Relaxed structures: MnPd

Shear strain was applied to MnPd between [100] and [001]. The strain is the decrease of the right angle between them, in hundredths of a radian. Only the atoms relaxed in the strained cells.

MnPd (P4/mmm), +1.8% shear strain between [100] and [001], spin-polarized, relaxed in PBE (VASP):
{"group": "P2/m", "cell": {"a": 2.842, "b": 2.842, "c": 3.657, "beta": 91.03}, "sites": [["Mn", "1a", 0, 0, 0], ["Pd", "1h", 0.5, 0.5, 0.5]]}

MnPd (P4/mmm), +3.6% shear strain between [100] and [001], spin-polarized, relaxed in PBE (VASP):
{"group": "P2/m", "cell": {"a": 2.842, "b": 2.842, "c": 3.657, "beta": 92.06}, "sites": [["Mn", "1a", 0, 0, 0], ["Pd", "1h", 0.5, 0.5, 0.5]]}

MnPd (P4/mmm), +5.4% shear strain between [100] and [001], spin-polarized, relaxed in PBE (VASP):
{"group": "P2/m", "cell": {"a": 2.843, "b": 2.842, "c": 3.658, "beta": 93.09}, "sites": [["Mn", "1a", 0, 0, 0], ["Pd", "1h", 0.5, 0.5, 0.5]]}
